Relaxed structures from a DFT study of interstitial Si in HfZrO4 (Cmmm)

They can include metastable forms and reference structures, such as a clean host or a free molecule. Learned potentials proposed many of the starting structures, and made any amorphous part.

A periodic cell (Hf24O96SiZr24, charge -2), relaxed in r2SCAN:
145
Lattice="-13.71 0 0 -6.855 -6.8707 9.7154 -6.855 6.8707 9.7154" pbc="T T T"
Zr -10.201 0.015 1.593
Zr -3.406 -0.007 1.602
O -11.636 -0.06 3.175
O -4.732 -0.116 3.191
O -15.783 0.012 3.237
Hf -13.72 -0.027 3.219
Hf -6.836 -0.068 3.26
O -8.938 0.063 3.295
O -6.5 1.245 4.709
Zr -3.421 -0.001 4.83
Zr -10.418 0.087 4.794
O -10.65 2.12 4.752
Zr -13.691 3.425 4.847
O -17.123 -2.118 4.862
O -10.272 -2.056 4.864
O -13.719 -1.328 4.859
O -6.887 -1.339 4.911
O -13.686 1.308 4.858
O -17.124 2.096 4.855
Zr -6.889 3.391 4.907
Hf -17.144 -3.44 6.477
O -15.063 -3.447 6.478
O -12.374 -3.411 6.478
Hf -10.299 -3.354 6.478
O -8.227 -3.449 6.478
O -5.512 -3.438 6.478
O -11.635 -0.069 6.477
O -4.701 -0.053 6.478
O -15.784 -0.008 6.478
Hf -13.734 -0.006 6.478
Hf -6.697 0.091 6.478
O -8.907 0.363 6.481
Si -8.488 2.106 6.483
Hf -17.133 3.438 6.478
O -15.039 3.418 6.478
O -5.446 3.431 6.479
O -12.383 3.51 6.477
Hf -10.332 3.72 6.475
O -7.96 4.424 6.477
O -6.886 -1.339 8.045
O -13.704 -5.551 8.086
O -6.887 -5.598 8.051
O -17.167 -4.766 8.088
O -10.32 -4.706 8.093
Zr -6.869 -3.504 8.078
Zr -13.722 -3.445 8.108
O -17.123 -2.118 8.093
O -10.273 -2.058 8.093
O -13.718 -1.328 8.098
Zr -17.132 -0.001 8.125
O -13.685 1.308 8.099
O -17.125 2.096 8.102
Zr -13.689 3.425 8.109
Zr -6.888 3.391 8.052
O -17.132 4.753 8.109
O -13.726 5.546 8.096
Zr -10.421 0.084 8.164
O -6.5 1.245 8.246
O -10.654 2.114 8.205
O -10.307 4.831 8.175
O -6.669 5.542 8.28
Hf -13.715 -6.866 9.718
Hf -20.552 -6.815 9.706
O -11.636 -6.84 9.727
O -8.936 -6.845 9.689
O -15.071 -3.456 9.702
O -19.238 -3.443 9.71
Hf -17.149 -3.432 9.713
O -12.369 -3.417 9.714
Hf -10.296 -3.396 9.72
O -8.218 -3.441 9.694
Hf -20.546 -0.067 9.696
O -15.783 0.013 9.719
Hf -13.72 -0.027 9.738
O -8.939 0.063 9.661
Hf -17.161 3.424 9.717
O -15.066 3.412 9.703
Hf -10.293 3.431 9.719
O -8.231 3.403 9.745
O -18.459 -6.805 9.769
O -18.443 -0.115 9.765
O -11.637 -0.063 9.784
O -19.199 3.407 9.778
O -12.396 3.515 9.764
O -13.73 -5.573 11.334
O -17.145 -4.756 11.325
O -10.269 -4.754 11.315
Zr -20.6 -3.432 11.34
O -17.129 -2.111 11.32
O -10.24 -2.099 11.344
O -13.751 -1.324 11.336
O -20.585 1.299 11.338
O -13.712 1.337 11.295
O -10.289 2.113 11.345
Zr -20.571 3.424 11.299
Zr -13.743 3.438 11.331
O -17.095 4.773 11.327
O -10.275 4.758 11.35
O -20.604 5.548 11.337
O -13.755 5.534 11.303
O -20.568 -5.533 11.377
Zr -13.719 -3.448 11.374
O -20.611 -1.337 11.367
Zr -17.115 -0.006 11.354
Zr -10.201 0.014 11.363
O -17.124 2.118 11.357
O -15.087 -3.473 12.931
O -12.345 -3.465 12.894
O -19.252 -3.356 12.907
Hf -17.15 -3.438 12.949
O -18.491 0.03 12.944
O -11.604 0.064 12.903
O -21.922 -3.459 12.968
Hf -10.307 -3.447 12.955
O -22.647 0.005 12.999
Hf -20.569 0.005 12.953
O -15.79 0.028 12.982
Hf -13.696 0.055 12.965
O -21.925 3.416 12.969
O -15.073 3.43 12.977
O -12.382 3.427 12.962
Hf -10.293 3.438 12.956
O -19.223 3.454 12.959
Hf -17.15 3.477 12.952
O -13.525 -1.33 14.391
O -17.16 -2.039 14.494
O -10.278 -2.118 14.563
O -20.582 -1.324 14.576
Zr -10.366 -0.009 14.587
Zr -17.169 0.084 14.568
O -20.558 1.32 14.585
O -13.741 1.273 14.62
O -10.311 2.105 14.582
O -17.175 2.166 14.578
Zr -20.577 3.427 14.564
Zr -13.724 3.366 14.593
Hf -13.824 -0.386 16.193
O -11.685 -0.077 16.193
O -22.689 0.009 16.194
Hf -20.614 -0.023 16.193
O -18.506 -0.012 16.192
O -15.837 0.056 16.193
Zr -24.076 -0.009 17.8
Zr -17.169 0.083 17.818
O -22.648 0.005 19.388

A periodic cell (Hf12O48SiZr12, charge -2), relaxed in r2SCAN:
73
Lattice="6.855 -6.8707 0 -6.855 -6.8707 0 0 0 -9.7154" pbc="T T T"
Hf -3.458 -10.245 -9.706
Hf 0.152 -6.896 -9.705
O -2.026 -6.799 -9.69
O -1.398 -3.478 -9.694
Hf 0.034 -0.037 -9.707
O 1.282 -10.818 -9.534
O 2.155 -6.342 -9.535
Zr -0.063 -10.394 -8.094
O -3.448 -8.898 -8.129
O 3.334 -8.907 -8.133
O 0.099 -8.247 -8.129
Zr -3.379 -6.781 -8.11
Zr 3.495 -6.757 -8.09
O -0.038 -5.588 -8.051
O -3.383 -4.691 -8.054
Zr -0.047 -3.498 -8.11
O 0.026 -1.383 -8.128
O -0.115 -12.514 -8.038
O 3.546 -4.639 -8.038
O 1.322 -10.349 -6.48
Hf -3.448 -10.181 -6.48
O -1.374 -10.227 -6.476
Hf 3.385 -10.208 -6.483
O -2.048 -6.923 -6.479
Hf 0.047 -6.945 -6.477
O 4.808 -6.922 -6.475
O -4.751 -6.841 -6.478
O 2.112 -6.808 -6.479
O -1.374 -3.361 -6.478
O 1.33 -3.439 -6.48
Hf 0.028 -0.099 -6.477
O -0.108 -12.514 -4.918
Zr -0.054 -10.396 -4.861
Zr 3.491 -6.76 -4.859
O -0.036 -5.588 -4.907
O -3.381 -4.694 -4.907
O 3.546 -4.639 -4.923
Zr -0.036 -3.502 -4.85
O -3.448 -8.9 -4.829
O 3.336 -8.907 -4.828
O 0.101 -8.247 -4.828
Zr -3.382 -6.786 -4.848
O 0.025 -1.384 -4.83
O 1.285 -10.808 -3.421
O 2.152 -6.327 -3.422
Hf -3.455 -10.251 -3.253
Hf 3.29 -10.262 -3.253
O -2.024 -6.801 -3.267
O -1.397 -3.484 -3.267
O -1.361 -10.311 -3.229
Hf 0.156 -6.902 -3.245
O -4.735 -6.841 -3.237
O 4.793 -6.846 -3.228
O 1.314 -3.442 -3.237
Hf 0.032 -0.041 -3.25
O -0.032 -12.511 -1.622
Zr 0.02 -10.451 -1.62
O -3.439 -8.923 -1.622
O 3.712 -8.938 -1.628
Si 1.697 -8.573 -1.623
O -0.296 -8.211 -1.615
Zr -3.309 -6.819 -1.621
Zr 3.4 -6.706 -1.619
O 0.035 -5.571 -1.619
O -3.456 -4.713 -1.622
O 3.47 -4.643 -1.619
Zr -0.109 -3.468 -1.621
O 0.017 -1.363 -1.621
O -1.362 -10.308 -0.012
Hf 3.274 -10.252 -0.002
O -4.736 -6.84 -0.005
O 4.792 -6.846 -0.016
O 1.313 -3.445 -0.005

A periodic cell (Hf24O96SiZr24, charge -4), relaxed in r2SCAN:
145
Lattice="-13.71 0 0 -6.855 -6.8707 9.7154 -6.855 6.8707 9.7154" pbc="T T T"
O -2.174 -0.003 0.055
O -5.883 -1.101 1.619
Zr -3.873 -0.098 1.619
Zr -10.432 -0.013 1.618
Hf -6.955 -0.064 3.189
O -15.884 -0.003 3.184
Hf -13.828 0.009 3.231
O -11.706 0.002 3.28
O -4.83 0.192 3.44
O -8.998 0.43 3.384
O -17.095 -2.097 4.83
O -10.222 -2.075 4.831
O -6.918 -1.362 4.829
O -13.752 -1.338 4.83
Zr -17.091 0.033 4.848
Zr -10.299 0.053 4.84
O -13.762 1.31 4.867
O -6.868 1.309 4.891
O -17.087 2.143 4.902
O -10.39 2.17 4.913
Zr -13.722 3.434 4.866
Zr -6.85 3.388 4.86
Hf -10.28 -3.396 6.443
Hf -6.86 -0.041 6.444
O -8.217 3.438 6.441
O -12.359 3.458 6.449
Hf -17.15 -3.372 6.483
O -15.071 -3.432 6.513
O -12.36 -3.404 6.485
O -8.193 -3.42 6.484
O -5.503 -3.412 6.506
Hf -13.698 -0.062 6.483
O -15.777 -0.003 6.513
O -11.635 -0.023 6.505
O -8.946 -0.015 6.483
O -4.779 -0.034 6.484
Hf -17.134 3.476 6.511
O -15.048 3.451 6.471
Hf -10.295 3.498 6.471
O -5.505 3.469 6.47
O -17.242 -4.7 8.041
O -13.604 1.265 8.041
O -13.724 -5.562 8.065
O -6.907 -5.561 8.086
O -10.232 -4.728 8.052
Zr -13.704 -3.481 8.094
Zr -6.867 -3.436 8.089
O -17.128 -2.087 8.114
O -10.274 -2.106 8.121
O -13.721 -1.347 8.115
O -6.866 -1.329 8.121
Zr -17.144 0.047 8.094
Zr -10.272 0.001 8.088
O -6.907 1.292 8.052
O -17.126 2.126 8.063
O -10.232 2.126 8.087
Zr -13.695 3.382 8.114
Zr -6.902 3.403 8.106
O -17.076 4.797 8.125
O -10.242 4.774 8.124
O -13.772 5.51 8.124
O -6.899 5.532 8.124
O -11.685 -6.68 9.514
O -19.163 3.243 9.514
O -15.856 -6.448 9.572
O -14.995 3.005 9.569
Hf -6.973 -6.862 9.723
Hf -17.134 -3.459 9.713
Hf -10.283 -3.482 9.719
O -8.207 -3.455 9.732
O -19.229 -3.421 9.714
O -15.063 -3.434 9.718
O -12.364 -3.437 9.713
Hf -20.566 0.048 9.719
O -18.485 0.002 9.713
O -15.786 -0.001 9.718
Hf -13.715 0.026 9.712
O -11.62 -0.014 9.713
O -8.931 0.019 9.732
O -12.288 3.433 9.674
Hf -10.166 3.427 9.723
O -8.111 3.438 9.77
Hf -17.039 3.499 9.764
Hf -13.81 6.807 9.765
O -20.579 -5.536 11.335
O -13.731 -5.529 11.334
O -10.376 -4.791 11.334
O -17.22 -4.74 11.334
Zr -20.548 -3.418 11.335
Zr -13.709 -3.442 11.335
O -17.143 -2.116 11.335
O -10.271 -2.134 11.335
O -20.577 -1.301 11.335
O -13.706 -1.319 11.334
Zr -17.14 0.006 11.335
Zr -10.301 -0.017 11.334
O -13.629 1.304 11.336
O -20.474 1.356 11.335
O -17.117 2.093 11.336
O -10.27 2.101 11.335
Zr -13.564 3.45 11.336
Zr -20.121 3.534 11.335
O -18.11 4.536 11.334
O -10.226 4.743 11.335
Si -15.424 5.152 11.335
O -20.624 5.564 11.335
O -21.918 -3.454 12.937
O -22.641 0.019 12.937
O -21.82 3.438 12.899
Hf -10.167 3.427 12.947
Hf -17.039 3.499 12.905
Hf -17.134 -3.461 12.957
Hf -10.283 -3.483 12.95
O -19.229 -3.421 12.957
O -15.063 -3.434 12.951
O -12.364 -3.437 12.957
Hf -20.566 0.047 12.95
O -18.485 0.002 12.957
O -15.786 -0.001 12.951
Hf -13.715 0.023 12.957
O -11.62 -0.015 12.956
O -12.287 3.432 12.997
O -14.993 3.012 13.098
O -19.164 3.245 13.156
O -10.273 -2.106 14.548
O -20.575 -1.329 14.549
O -17.127 -2.088 14.555
O -13.721 -1.348 14.555
Zr -23.982 0.001 14.58
Zr -17.144 0.046 14.576
O -20.617 1.293 14.618
O -13.606 1.265 14.628
O -23.942 2.126 14.583
O -17.125 2.126 14.604
Zr -20.613 3.403 14.563
Zr -13.695 3.381 14.558
Hf -13.699 -0.063 16.186
O -22.656 -0.015 16.186
Hf -20.569 -0.039 16.226
O -18.489 -0.032 16.185
O -15.778 -0.003 16.157
O -11.636 -0.024 16.164
Zr -17.091 0.033 17.822
Zr -24.009 0.055 17.827
O -25.417 0.004 19.388

A periodic cell (Hf12O48SiZr12, charge -4), relaxed in r2SCAN:
73
Lattice="6.855 -6.8707 0 -6.855 -6.8707 0 0 0 -9.7154" pbc="T T T"
O 1.317 -10.319 -9.681
Hf 3.398 -10.305 -9.689
Hf 0.017 -6.87 -9.668
O -4.767 -6.811 -9.685
O 2.11 -6.842 -9.668
O -0.031 -12.368 -8.07
Zr -0.079 -10.246 -8.083
O -3.406 -8.993 -8.117
O 3.484 -8.978 -8.094
O -0.07 -8.168 -8.057
Zr -3.427 -6.858 -8.078
Zr 3.515 -6.89 -8.07
O 3.468 -4.761 -8.059
Zr 0.01 -3.398 -8.143
O -0.013 -1.27 -8.107
O -0.048 -5.525 -8.026
O -3.381 -4.744 -8.034
O 2.061 -7.032 -6.664
O 1.361 -10.131 -6.645
O 1.405 -3.445 -6.577
O -1.304 -3.24 -6.596
Hf -3.356 -10.265 -6.461
O -2.119 -6.998 -6.525
O -4.806 -6.814 -6.526
Hf 6.802 -6.819 -6.462
O -1.284 -10.338 -6.395
Hf -0.048 -6.851 -6.397
O 4.711 -6.802 -6.388
Hf -3.359 -3.393 -6.425
O 0.117 -1.321 -4.977
Zr 0.363 -10.436 -4.855
O -3.481 -8.923 -4.913
O 3.347 -8.883 -4.87
Zr 3.025 -6.7 -4.856
O 0.886 -5.728 -4.924
O -4.208 -4.581 -4.948
Zr 0.124 -3.439 -4.886
O -0.026 -12.467 -4.792
O 0.051 -8.245 -4.845
Zr -3.497 -6.737 -4.821
O 3.442 -4.667 -4.809
Si -1.654 -5.049 -4.115
O -1.272 -10.293 -3.28
O 4.675 -6.812 -3.281
Hf 3.521 -10.171 -3.245
Hf -3.32 -10.093 -3.227
O -4.839 -6.915 -3.203
Hf -0.069 -6.916 -3.215
O 1.409 -3.367 -3.208
O -1.211 -2.538 -3.162
Hf -0.17 -0.305 -3.214
O 1.398 -10.18 -3.087
O -2.153 -7.454 -3.067
O 2.038 -7.012 -3.065
O -0.054 -12.46 -1.674
O 3.467 -4.715 -1.666
Zr -0.073 -3.514 -1.726
Zr -0.036 -10.338 -1.623
Zr -3.448 -6.822 -1.634
Zr 3.451 -6.827 -1.607
O -3.525 -8.981 -1.492
O 3.47 -8.948 -1.521
O -0.022 -8.218 -1.512
O 0.115 -5.591 -1.514
O -3.516 -4.72 -1.545
O 0.123 -1.33 -1.447
Hf 0.04 -13.675 0.001
O -1.385 -10.324 -0.012
O -2.081 -6.813 -0.002
O 4.809 -6.832 -0.006
O -1.361 -3.479 -0.039
O 1.327 -3.484 -0.044
Hf 3.368 -3.478 0

A periodic cell (Hf12O48SiZr12, charge +4), relaxed in HSE06:
73
Lattice="6.855 -6.8707 0 -6.855 -6.8707 0 0 0 -9.7154" pbc="T T T"
O 4.71 -6.931 -9.699
Hf 0.026 -6.842 -9.695
Hf 3.389 -3.467 -9.695
O -1.295 -3.377 -9.699
Hf 3.604 -10.06 -9.611
Hf -0.189 -0.248 -9.611
O -0.034 -12.468 -8.165
O -3.406 -4.711 -8.166
Zr -0.098 -10.355 -8.05
O -3.474 -8.923 -8.142
O 0.034 -8.256 -8.142
O 0.004 -5.58 -8.075
O 3.411 -4.729 -8.075
O 3.39 -8.922 -8.03
Zr -3.342 -6.824 -8.049
Zr 3.351 -6.79 -8.043
Zr 0.064 -3.519 -8.043
O 0.025 -1.388 -8.031
Hf 0.006 -13.7 -6.467
O 1.31 -10.358 -6.513
O -1.34 -10.312 -6.476
Hf -3.458 -10.223 -6.469
Hf 0.018 -6.956 -6.469
O -2.099 -6.867 -6.476
O -4.751 -6.822 -6.513
O 4.772 -6.848 -6.492
Hf -3.447 -3.48 -6.466
O -1.357 -3.462 -6.492
O 2.095 -6.871 -6.44
O 1.32 -3.437 -6.44
Zr 0.058 -10.327 -4.867
O 3.402 -8.974 -4.859
Zr -3.498 -6.854 -4.867
Zr 3.498 -6.844 -4.867
O 0.006 -5.551 -4.902
O 3.41 -4.757 -4.903
Zr -0.083 -3.465 -4.867
O 0.012 -1.335 -4.858
O 0.055 -12.432 -4.826
O -3.465 -8.957 -4.836
O 0.025 -8.223 -4.837
O -3.495 -4.748 -4.825
O -1.397 -10.341 -3.317
Hf 3.376 -10.215 -3.281
O 2.126 -6.86 -3.253
O -2.042 -6.839 -3.317
Hf 0.077 -6.803 -3.296
Hf 3.338 -3.506 -3.296
O 1.289 -3.449 -3.253
Hf 0.039 -0.094 -3.281
O 1.266 -10.281 -3.155
O -4.706 -6.897 -3.155
O 4.811 -6.832 -3.204
O -1.396 -3.477 -3.204
Zr -0.283 -10.105 -1.724
Zr -3.156 -7.075 -1.724
O -3.354 -9.03 -1.633
O 3.42 -8.975 -1.614
O -0.087 -8.149 -1.634
Zr 3.402 -6.841 -1.638
O -0.012 -5.539 -1.621
O -3.709 -4.832 -1.55
O 3.426 -4.77 -1.621
Zr 0.013 -3.467 -1.639
O -0.005 -1.334 -1.613
O 0.268 -12.349 -1.55
Si 1.708 -12.025 -0.838
O 1.4 -10.596 -0.096
O -4.839 -6.584 -0.096
O -1.346 -10.324 -0.001
O -2.094 -6.855 0
O 2.086 -6.865 -0.004
O 1.329 -3.445 -0.004

A periodic cell (Hf12O48SiZr12, charge +3, net moment 1 μB), relaxed in HSE06:
73
Lattice="6.855 -6.8707 0 -6.855 -6.8707 0 0 0 -9.7154" pbc="T T T"
O -1.261 -10.273 -9.679
O 4.735 -6.952 -9.708
Hf -0.041 -6.865 -9.665
O 2.057 -6.897 -9.655
Hf -3.317 -3.553 -9.679
Hf 3.509 -3.533 -9.71
O -1.261 -3.385 -9.664
O 1.414 -10.424 -9.65
O -2.113 -7.013 -9.613
O -0.048 -12.443 -8.066
Zr 0.018 -10.414 -8.085
O -3.53 -9.085 -8.083
O 3.444 -9.047 -8.111
Zr -3.618 -7.042 -8.092
Zr 3.47 -6.92 -8.12
O -0.158 -5.434 -8.126
O 3.475 -4.849 -8.055
Zr 0.215 -3.316 -8.137
O 0.044 -1.305 -8.076
O 0.172 -8.244 -7.898
O -3.117 -4.896 -7.882
O 1.372 -10.369 -6.443
O -1.293 -10.345 -6.442
Hf 3.376 -10.191 -6.442
Si 0.527 -7.576 -6.442
O -2.303 -7.184 -6.442
O 2.076 -7.102 -6.442
O 4.715 -6.963 -6.442
O -4.866 -6.881 -6.442
Hf 6.779 -6.873 -6.443
Hf -1.288 -5.509 -6.442
O 1.39 -3.51 -6.442
Hf 3.495 -3.518 -6.442
O -1.245 -3.436 -6.442
O 0.173 -8.244 -4.985
O -3.115 -4.897 -5.003
O -0.048 -12.443 -4.819
Zr 0.018 -10.414 -4.8
O -3.528 -9.085 -4.801
O 3.443 -9.047 -4.774
Zr -3.618 -7.043 -4.792
Zr 3.47 -6.919 -4.764
O -0.157 -5.435 -4.759
O 3.475 -4.849 -4.829
O 0.044 -1.304 -4.809
Zr 0.214 -3.316 -4.747
O -2.113 -7.012 -3.271
O 1.414 -10.424 -3.235
O -1.261 -10.274 -3.206
O 4.735 -6.953 -3.176
Hf -0.042 -6.865 -3.219
O 2.057 -6.896 -3.229
Hf 6.824 -6.868 -3.158
Hf -3.318 -3.553 -3.205
Hf 3.508 -3.534 -3.174
O -1.261 -3.385 -3.221
O -4.789 -6.856 -3.143
O 1.406 -3.498 -3.14
O -0.055 -12.402 -1.585
Zr 0.127 -10.292 -1.585
O -3.382 -9.059 -1.585
O 3.435 -9.101 -1.584
O 0.035 -8.201 -1.584
Zr -3.355 -6.97 -1.585
Zr 3.345 -6.981 -1.584
O -0.07 -5.595 -1.584
O -3.271 -4.86 -1.584
O 3.489 -4.866 -1.584
Zr -0.009 -3.452 -1.584
O 0.015 -1.341 -1.585
O -4.789 -6.856 -0.026
Hf 6.824 -6.869 -0.011
O 1.407 -3.497 -0.029

A periodic cell (Hf12O48SiZr12, charge +2), relaxed in HSE06:
73
Lattice="6.855 -6.8707 0 -6.855 -6.8707 0 0 0 -9.7154" pbc="T T T"
O 1.416 -10.43 -9.666
O -1.265 -10.277 -9.672
O 4.734 -6.96 -9.707
Hf -0.039 -6.879 -9.652
O 2.064 -6.889 -9.658
Hf -3.318 -3.556 -9.678
Hf 3.507 -3.537 -9.705
O -1.27 -3.337 -9.682
O -2.119 -7.037 -9.611
O -0.208 -5.379 -8.229
O -0.038 -12.433 -8.078
Zr 0.04 -10.379 -8.081
O -3.533 -9.087 -8.075
O 3.464 -9.064 -8.103
Zr -3.625 -7.03 -8.092
Zr 3.458 -6.94 -8.106
O 3.469 -4.856 -8.056
Zr 0.196 -3.31 -8.136
O 0.035 -1.293 -8.065
O 0.236 -8.268 -7.934
O -3.155 -4.897 -7.929
O 1.388 -10.423 -6.442
O -1.29 -10.339 -6.443
Hf 3.397 -10.235 -6.442
Si 0.488 -7.47 -6.444
O -2.341 -7.165 -6.442
O 2.128 -7.171 -6.442
O -4.875 -6.88 -6.442
O 4.726 -6.936 -6.442
Hf 6.778 -6.832 -6.443
Hf -1.207 -5.573 -6.442
O -1.23 -3.456 -6.442
O 1.384 -3.539 -6.441
Hf 3.494 -3.525 -6.442
O -3.154 -4.898 -4.956
O 0.236 -8.265 -4.949
O -0.038 -12.431 -4.806
Zr 0.038 -10.377 -4.804
O -3.53 -9.087 -4.808
O 3.465 -9.064 -4.781
Zr -3.625 -7.03 -4.792
Zr 3.458 -6.939 -4.778
O 3.47 -4.856 -4.828
O 0.036 -1.292 -4.819
O -0.208 -5.382 -4.654
Zr 0.192 -3.31 -4.749
O -2.119 -7.037 -3.272
O 1.416 -10.429 -3.219
O -1.265 -10.278 -3.212
O 4.735 -6.961 -3.178
Hf -0.04 -6.881 -3.234
O 2.064 -6.889 -3.227
Hf 6.817 -6.868 -3.161
Hf -3.32 -3.556 -3.205
Hf 3.506 -3.536 -3.18
O -1.27 -3.337 -3.202
O -4.792 -6.865 -3.134
O 1.407 -3.477 -3.143
O -0.068 -12.403 -1.585
Zr 0.115 -10.294 -1.584
O -3.377 -9.066 -1.585
O 3.412 -9.096 -1.584
O 0.03 -8.21 -1.583
Zr -3.349 -6.978 -1.584
Zr 3.351 -6.985 -1.585
O -0.067 -5.598 -1.583
O -3.253 -4.867 -1.584
O 3.487 -4.864 -1.584
Zr -0.007 -3.463 -1.584
O 0.024 -1.337 -1.585
O -4.792 -6.866 -0.035
Hf 6.817 -6.87 -0.01
O 1.408 -3.476 -0.026

A periodic cell (Hf12O48SiZr12, charge +1, net moment 1 μB), relaxed in HSE06:
73
Lattice="6.855 -6.8707 0 -6.855 -6.8707 0 0 0 -9.7154" pbc="T T T"
Hf 3.445 -10.286 -9.68
O 1.336 -10.203 -9.669
Hf 0.015 -6.905 -9.695
O 2.107 -6.927 -9.694
O -1.294 -3.425 -9.686
O 1.383 -3.394 -9.703
O 0.015 -12.402 -8.094
Zr -0.079 -10.282 -8.103
O -3.302 -8.999 -8.06
O 3.493 -8.936 -8.091
O -0.081 -8.186 -8.076
Zr -3.426 -6.856 -8.114
Zr 3.467 -6.862 -8.099
O 0.062 -5.53 -8.083
O 3.49 -4.761 -8.103
O -3.391 -4.749 -8.078
Zr 0.076 -3.419 -8.093
O -0.003 -1.326 -8.127
O 1.401 -10.177 -6.632
Hf -3.316 -10.392 -6.493
O -4.763 -6.936 -6.521
O 2.078 -6.945 -6.467
O 4.763 -6.888 -6.453
O -2.086 -6.771 -6.497
Hf -0.011 -6.825 -6.508
O -1.27 -3.453 -6.461
O 1.427 -3.374 -6.459
Hf -3.336 -3.344 -6.504
Hf 0.002 -0.054 -6.513
O -1.234 -10.411 -6.402
O -3.821 -4.669 -4.996
O 0.075 -12.455 -4.864
Zr 0.423 -10.501 -4.948
O -0.185 -8.364 -4.889
Zr -3.447 -6.688 -4.873
O 0.047 -5.522 -4.891
O 3.411 -4.819 -4.873
Zr 0.066 -3.401 -4.873
O 0.013 -1.334 -4.861
O -3.101 -9.032 -4.772
O 3.483 -9.033 -4.794
Zr 3.381 -6.985 -4.831
Si -1.642 -8.575 -4.007
O -1.303 -10.122 -3.368
O -4.74 -6.992 -3.255
O 1.421 -10.326 -3.199
O 4.752 -6.852 -3.23
O 2.019 -6.832 -3.232
Hf -0.175 -6.609 -3.153
O -2.33 -5.793 -3.212
Hf -3.275 -3.755 -3.184
Hf 3.331 -3.732 -3.155
O 1.362 -3.474 -3.221
O -1.249 -3.376 -3.235
Hf -0.003 -0.023 -3.225
O 0.017 -12.368 -1.659
O -3.395 -9.057 -1.701
O 3.507 -9.068 -1.666
Zr -3.381 -6.877 -1.663
Zr 0.154 -10.233 -1.587
O 0.077 -8.152 -1.632
Zr 3.392 -7.02 -1.623
Zr 0.004 -3.354 -1.564
O 0.008 -1.3 -1.607
O -0.022 -5.47 -1.52
O 3.453 -4.845 -1.534
O -3.649 -4.785 -1.417
O -1.298 -10.294 -0.062
Hf 0.017 -13.674 -0.014
Hf -3.376 -10.241 -0.004
O -4.74 -6.93 -0.027
O -2.073 -6.903 -0.024
O 4.771 -6.897 -0.016

A periodic cell (Hf12O48SiZr12), relaxed in HSE06:
73
Lattice="6.855 -6.8707 0 -6.855 -6.8707 0 0 0 -9.7154" pbc="T T T"
O 1.345 -10.432 -9.698
Hf -0.052 -6.884 -9.713
O 4.743 -6.88 -9.698
Hf 6.839 -6.863 -9.68
O -4.757 -6.821 -9.663
O 1.363 -3.588 -9.702
Hf 3.409 -3.472 -9.711
O -0.004 -12.432 -8.081
Zr -0.028 -10.336 -8.097
O -3.403 -8.992 -8.096
O 3.394 -8.987 -8.111
O -0.062 -8.208 -8.095
Zr -3.366 -6.872 -8.094
Zr 3.358 -6.885 -8.097
O -0.034 -5.603 -8.094
O -3.402 -4.793 -8.109
O 3.442 -4.796 -8.089
Zr 0.012 -3.472 -8.073
O -0.016 -1.371 -8.097
O -1.332 -10.435 -6.464
O 1.33 -10.397 -6.517
O -4.772 -6.866 -6.537
Hf -0.052 -6.888 -6.477
O 4.736 -6.878 -6.498
Hf 6.83 -6.889 -6.492
O -1.357 -3.572 -6.496
O 1.332 -3.581 -6.456
Hf -3.41 -3.48 -6.491
Hf 3.385 -3.457 -6.47
O -2.119 -6.822 -6.426
O 2.052 -6.83 -6.448
O -0.009 -8.392 -5.064
O 0.124 -1.391 -5.02
Zr 0.044 -10.529 -4.896
O 3.467 -8.953 -4.934
O -3.375 -8.948 -4.896
Zr -3.599 -6.856 -4.896
Zr 3.46 -6.835 -4.889
O 0.002 -12.556 -4.779
O -3.614 -4.762 -4.837
O 3.436 -4.762 -4.818
Zr -0.083 -3.455 -4.704
O -0.096 -5.802 -4.57
Hf -3.21 -3.29 -3.271
Hf -3.384 -10.243 -3.24
O -1.263 -10.22 -3.243
O 1.316 -9.982 -3.241
Hf 0.27 -7.676 -3.233
O -4.792 -6.997 -3.232
O 2.123 -7.043 -3.239
O -2.016 -6.795 -3.248
O 4.734 -6.801 -3.239
Si -1.127 -5.318 -3.247
O 1.459 -3.236 -3.222
O -1.228 -2.423 -3.166
Hf -0.116 -0.416 -3.225
O -0.133 -5.817 -1.893
O -0.003 -12.55 -1.695
O -3.438 -4.761 -1.696
O 3.439 -4.765 -1.658
Zr 0.028 -3.414 -1.706
Zr 0.043 -10.525 -1.593
O -3.361 -8.951 -1.575
O 3.44 -8.958 -1.562
Zr -3.578 -6.878 -1.581
Zr 3.46 -6.846 -1.589
O -0.006 -8.4 -1.404
O 0.212 -1.364 -1.424
O -1.324 -10.443 -0.014
O -2.115 -6.844 -0.041
O 2.053 -6.822 -0.03
O -1.324 -3.553 -0.024
Hf -3.393 -3.47 -0.014
